Relaxed structures: Li8HfO6

Hydrostatic pressure was applied to Li8HfO6. The atoms and the lattice relaxed at each pressure.

Li8HfO6 (R-3), at 3 GPa, relaxed in PBEsol (Quantum ESPRESSO):
{"group": "R-3", "cell": {"a": 5.391, "c": 15.218}, "sites": [["Hf", "3a", 0, 0, 0], ["Li", "6c", 0, 0, 0.3427], ["Li", "18f", 0.0172, 0.373, 0.8782], ["O", "18f", 0.0099, 0.3173, 0.0812]]}

Li8HfO6 (R-3), at 6 GPa, relaxed in PBEsol (Quantum ESPRESSO):
{"group": "R-3", "cell": {"a": 5.345, "c": 15.1}, "sites": [["Hf", "3a", 0, 0, 0], ["Li", "6c", 0, 0, 0.3415], ["Li", "18f", 0.0162, 0.6446, 0.8779], ["O", "18f", 0.0091, 0.6906, 0.0813]]}

Li8HfO6 (R-3), at 9 GPa, relaxed in PBEsol (Quantum ESPRESSO):
{"group": "R-3", "cell": {"a": 5.303, "c": 14.996}, "sites": [["Hf", "3a", 0, 0, 0], ["Li", "6c", 0, 0, 0.3405], ["Li", "18f", 0.0152, 0.3701, 0.8777], ["O", "18f", 0.0085, 0.3198, 0.0814]]}

Li8HfO6 (R-3), at 12 GPa, relaxed in PBEsol (Quantum ESPRESSO):
{"group": "R-3", "cell": {"a": 5.264, "c": 14.902}, "sites": [["Hf", "3a", 0, 0, 0], ["Li", "6c", 0, 0, 0.3397], ["Li", "18f", 0.0142, 0.6456, 0.8774], ["O", "18f", 0.0078, 0.6869, 0.0815]]}
